Relaxed structures: SnSiO4

Hydrostatic pressure was applied to SnSiO4. The atoms and the lattice relaxed at each pressure.

SnSiO4 (I-4), relaxed in PBEsol+D3(BJ) (GPAW):
{"group": "I-4", "cell": {"a": 5.129, "c": 7.675}, "sites": [["O", "8g", 0.1549, 0.2199, 0.1159], ["Si", "2a", 0, 0, 0], ["Sn", "2c", 0, 0.5, 0.25]]}

SnSiO4 (I-4), at 2.5 GPa, relaxed in PBEsol (VASP):
{"group": "I-4", "cell": {"a": 5.0, "c": 7.639}, "sites": [["O", "8g", 0.1688, 0.2169, 0.1155], ["Si", "2a", 0, 0, 0], ["Sn", "2c", 0, 0.5, 0.25]]}

SnSiO4 (I-4), at 2.5 GPa, relaxed in PBEsol+D3(BJ) (GPAW):
{"group": "I-4", "cell": {"a": 4.767, "c": 7.877}, "sites": [["O", "8g", 0.1876, 0.2175, 0.1145], ["Si", "2a", 0, 0, 0], ["Sn", "2c", 0, 0.5, 0.25]]}

SnSiO4 (I-4), at 2.5 GPa, relaxed in HSE06 (VASP):
{"group": "I-4", "cell": {"a": 5.071, "c": 7.746}, "sites": [["O", "8g", 0.151, 0.2196, 0.115], ["Si", "2a", 0, 0, 0], ["Sn", "2c", 0, 0.5, 0.25]]}

SnSiO4 (I-4), at 5 GPa, relaxed in r2SCAN (VASP):
{"group": "I-4", "cell": {"a": 4.408, "c": 8.496}, "sites": [["O", "8g", 0.2058, 0.2175, 0.1113], ["Si", "2a", 0, 0, 0], ["Sn", "2c", 0, 0.5, 0.25]]}

SnSiO4 (I-4), at 5 GPa, relaxed in PBEsol (VASP):
{"group": "I-4", "cell": {"a": 4.397, "c": 8.487}, "sites": [["O", "8g", 0.2108, 0.2175, 0.1115], ["Si", "2a", 0, 0, 0], ["Sn", "2c", 0, 0.5, 0.25]]}

SnSiO4 (I-4), at 5 GPa, relaxed in PBEsol+D3(BJ) (GPAW) (doubtful: it relaxed to a cell whose proportions differ from the given one's by over 8%):
{"group": "I-4", "cell": {"a": 4.171, "c": 8.755}, "sites": [["O", "8g", 0.2182, 0.7707, 0.8884], ["Si", "2a", 0, 0, 0], ["Sn", "2c", 0, 0.5, 0.25]]}

SnSiO4 (I-4), at 7.5 GPa, relaxed in r2SCAN (VASP):
{"group": "I-4", "cell": {"a": 4.159, "c": 8.78}, "sites": [["O", "8g", 0.2168, 0.7743, 0.8893], ["Si", "2a", 0, 0, 0], ["Sn", "2c", 0, 0.5, 0.25]]}

SnSiO4 (I-4), at 7.5 GPa, relaxed in PBEsol (VASP):
{"group": "I-4", "cell": {"a": 4.128, "c": 8.802}, "sites": [["O", "8g", 0.2167, 0.7678, 0.889], ["Si", "2a", 0, 0, 0], ["Sn", "2c", 0, 0.5, 0.25]]}

SnSiO4 (I-4), at 7.5 GPa, relaxed in PBEsol+D3(BJ) (GPAW):
{"group": "I-4", "cell": {"a": 4.034, "c": 8.87}, "sites": [["O", "8g", 0.2178, 0.7589, 0.8886], ["Si", "2a", 0, 0, 0], ["Sn", "2c", 0, 0.5, 0.25]]}

SnSiO4 (I-4), at 7.5 GPa, relaxed in HSE06 (VASP):
{"group": "I-4", "cell": {"a": 4.308, "c": 8.563}, "sites": [["O", "8g", 0.2112, 0.2179, 0.1114], ["Si", "2a", 0, 0, 0], ["Sn", "2c", 0, 0.5, 0.25]]}
